Relaxed structures: Ti2Pt2GeSi

Shear strain was applied to Ti2Pt2GeSi between [001] and [110]. The strain is the decrease of the right angle between them, in hundredths of a radian. Indices refer to the conventional cell of the ordered crystal (P-4m2). On the cubic axes of the simpler crystal in which Si and Ge aren't told apart, [001] is of the type <100> and [110] is of the type <100>. Only the atoms relaxed in the strained cells.

Ti2Pt2GeSi (P-4m2), relaxed in PBEsol (VASP):
{"group": "P-4m2", "cell": {"a": 4.155, "c": 5.883}, "sites": [["Ge", "1b", 0.5, 0.5, 0], ["Pt", "2g", 0, 0.5, 0.743], ["Si", "1d", 0, 0, 0.5], ["Ti", "1a", 0, 0, 0], ["Ti", "1c", 0.5, 0.5, 0.5]]}

Ti2Pt2GeSi (P-4m2), +2.25% shear strain between [001] and [110], relaxed in PBEsol (VASP):
{"group": "C2", "cell": {"a": 5.877, "b": 5.876, "c": 5.884, "beta": 91.29}, "sites": [["Ge", "2a", 0, 0.4968, 0], ["Pt", "4c", 0.2497, 0.7499, 0.257], ["Si", "2b", 0, 0.9979, 0.5], ["Ti", "2a", 0, 0.0026, 0], ["Ti", "2b", 0, 0.5028, 0.5]]}

Ti2Pt2GeSi (P-4m2), +4.5% shear strain between [001] and [110], relaxed in PBEsol (VASP):
{"group": "C2", "cell": {"a": 5.878, "b": 5.876, "c": 5.885, "beta": 92.58}, "sites": [["Ge", "2a", 0, 0.4936, 0], ["Pt", "4c", 0.2493, 0.7498, 0.2571], ["Si", "2b", 0, 0.9959, 0.5], ["Ti", "2a", 0, 0.0051, 0], ["Ti", "2b", 0, 0.5057, 0.5]]}

Ti2Pt2GeSi (P-4m2), +6.75% shear strain between [001] and [110], relaxed in PBEsol (VASP):
{"group": "C2", "cell": {"a": 5.88, "b": 5.876, "c": 5.887, "beta": 93.87}, "sites": [["Ge", "2a", 0, 0.4905, 0], ["Pt", "4c", 0.249, 0.7498, 0.2571], ["Si", "2b", 0, 0.9938, 0.5], ["Ti", "2a", 0, 0.0077, 0], ["Ti", "2b", 0, 0.5085, 0.5]]}
